Relaxed structures: PbS

Hydrostatic pressure was applied to PbS. The atoms and the lattice relaxed at each pressure.

PbS (Pm-3m), unstable to distortion according to a learned potential, relaxed in r2SCAN (our DFT code):
{"group": "Pm-3m", "cell": {"a": 3.637}, "sites": [["Pb", "1a", 0, 0, 0], ["S", "1b", 0.5, 0.5, 0.5]]}

PbS (Pm-3m), unstable to distortion according to a learned potential, relaxed in PBEsol (VASP):
{"group": "Pm-3m", "cell": {"a": 3.58}, "sites": [["Pb", "1a", 0, 0, 0], ["S", "1b", 0.5, 0.5, 0.5]]}

PbS (Pm-3m), unstable to distortion according to a learned potential, relaxed in PBEsol+D3 (GPAW):
{"group": "Pm-3m", "cell": {"a": 3.553}, "sites": [["Pb", "1a", 0, 0, 0], ["S", "1b", 0.5, 0.5, 0.5]]}

PbS (Pm-3m), unstable to distortion according to a learned potential, relaxed in vdW-DF3-opt1 (Quantum ESPRESSO):
{"group": "Pm-3m", "cell": {"a": 3.607}, "sites": [["Pb", "1a", 0, 0, 0], ["S", "1b", 0.5, 0.5, 0.5]]}

PbS (Pm-3m), unstable to distortion according to a learned potential, relaxed in r2SCAN+D3(BJ) (GPAW):
{"group": "Pm-3m", "cell": {"a": 3.608}, "sites": [["Pb", "1a", 0, 0, 0], ["S", "1b", 0.5, 0.5, 0.5]]}

PbS (Pm-3m), unstable to distortion according to a learned potential, relaxed in HSE06 (our DFT code):
{"group": "Pm-3m", "cell": {"a": 3.625}, "sites": [["Pb", "1a", 0, 0, 0], ["S", "1b", 0.5, 0.5, 0.5]]}

PbS (Pm-3m), at 1.5 GPa, relaxed in r2SCAN (our DFT code):
{"group": "Pm-3m", "cell": {"a": 3.608}, "sites": [["Pb", "1a", 0, 0, 0], ["S", "1b", 0.5, 0.5, 0.5]]}

PbS (Pm-3m), at 1.5 GPa, relaxed in PBEsol (VASP):
{"group": "Pm-3m", "cell": {"a": 3.554}, "sites": [["Pb", "1a", 0, 0, 0], ["S", "1b", 0.5, 0.5, 0.5]]}

PbS (Pm-3m), at 1.5 GPa, relaxed in PBEsol+D3 (GPAW):
{"group": "Pm-3m", "cell": {"a": 3.528}, "sites": [["Pb", "1a", 0, 0, 0], ["S", "1b", 0.5, 0.5, 0.5]]}

PbS (Pm-3m), at 1.5 GPa, relaxed in vdW-DF3-opt1 (Quantum ESPRESSO):
{"group": "Pm-3m", "cell": {"a": 3.579}, "sites": [["Pb", "1a", 0, 0, 0], ["S", "1b", 0.5, 0.5, 0.5]]}

PbS (Pm-3m), at 1.5 GPa, relaxed in r2SCAN+D3(BJ) (GPAW):
{"group": "Pm-3m", "cell": {"a": 3.581}, "sites": [["Pb", "1a", 0, 0, 0], ["S", "1b", 0.5, 0.5, 0.5]]}

PbS (Pm-3m), at 1.5 GPa, relaxed in HSE06 (our DFT code):
{"group": "Pm-3m", "cell": {"a": 3.598}, "sites": [["Pb", "1a", 0, 0, 0], ["S", "1b", 0.5, 0.5, 0.5]]}

PbS (Pm-3m), at 1.5 GPa, relaxed in LDA (CP2K):
{"group": "Pm-3m", "cell": {"a": 3.52}, "sites": [["Pb", "1a", 0, 0, 0], ["S", "1b", 0.5, 0.5, 0.5]]}

PbS (Pm-3m), at 3 GPa, relaxed in r2SCAN (our DFT code):
{"group": "Pm-3m", "cell": {"a": 3.582}, "sites": [["Pb", "1a", 0, 0, 0], ["S", "1b", 0.5, 0.5, 0.5]]}

PbS (Pm-3m), at 3 GPa, relaxed in PBEsol (VASP):
{"group": "Pm-3m", "cell": {"a": 3.53}, "sites": [["Pb", "1a", 0, 0, 0], ["S", "1b", 0.5, 0.5, 0.5]]}

PbS (Pm-3m), at 3 GPa, relaxed in PBEsol+D3 (GPAW):
{"group": "Pm-3m", "cell": {"a": 3.505}, "sites": [["Pb", "1a", 0, 0, 0], ["S", "1b", 0.5, 0.5, 0.5]]}

PbS (Pm-3m), at 3 GPa, relaxed in vdW-DF3-opt1 (Quantum ESPRESSO):
{"group": "Pm-3m", "cell": {"a": 3.555}, "sites": [["Pb", "1a", 0, 0, 0], ["S", "1b", 0.5, 0.5, 0.5]]}

PbS (Pm-3m), at 3 GPa, relaxed in r2SCAN+D3(BJ) (GPAW):
{"group": "Pm-3m", "cell": {"a": 3.557}, "sites": [["Pb", "1a", 0, 0, 0], ["S", "1b", 0.5, 0.5, 0.5]]}

PbS (Pm-3m), at 3 GPa, relaxed in HSE06 (our DFT code):
{"group": "Pm-3m", "cell": {"a": 3.572}, "sites": [["Pb", "1a", 0, 0, 0], ["S", "1b", 0.5, 0.5, 0.5]]}

PbS (Pm-3m), at 3 GPa, relaxed in LDA (CP2K):
{"group": "Pm-3m", "cell": {"a": 3.497}, "sites": [["Pb", "1a", 0, 0, 0], ["S", "1b", 0.5, 0.5, 0.5]]}

PbS (Pm-3m), at 6 GPa, relaxed in r2SCAN (our DFT code):
{"group": "Pm-3m", "cell": {"a": 3.538}, "sites": [["Pb", "1a", 0, 0, 0], ["S", "1b", 0.5, 0.5, 0.5]]}

PbS (Pm-3m), at 6 GPa, relaxed in PBEsol (VASP):
{"group": "Pm-3m", "cell": {"a": 3.488}, "sites": [["Pb", "1a", 0, 0, 0], ["S", "1b", 0.5, 0.5, 0.5]]}

PbS (Pm-3m), at 6 GPa, relaxed in PBEsol+D3 (GPAW):
{"group": "Pm-3m", "cell": {"a": 3.464}, "sites": [["Pb", "1a", 0, 0, 0], ["S", "1b", 0.5, 0.5, 0.5]]}

PbS (Pm-3m), at 6 GPa, relaxed in vdW-DF3-opt1 (Quantum ESPRESSO):
{"group": "Pm-3m", "cell": {"a": 3.512}, "sites": [["Pb", "1a", 0, 0, 0], ["S", "1b", 0.5, 0.5, 0.5]]}

PbS (Pm-3m), at 6 GPa, relaxed in r2SCAN+D3(BJ) (GPAW):
{"group": "Pm-3m", "cell": {"a": 3.513}, "sites": [["Pb", "1a", 0, 0, 0], ["S", "1b", 0.5, 0.5, 0.5]]}

PbS (Pm-3m), at 6 GPa, relaxed in HSE06 (our DFT code):
{"group": "Pm-3m", "cell": {"a": 3.524}, "sites": [["Pb", "1a", 0, 0, 0], ["S", "1b", 0.5, 0.5, 0.5]]}

PbS (Pm-3m), at 6 GPa, relaxed in LDA (CP2K):
{"group": "Pm-3m", "cell": {"a": 3.457}, "sites": [["Pb", "1a", 0, 0, 0], ["S", "1b", 0.5, 0.5, 0.5]]}
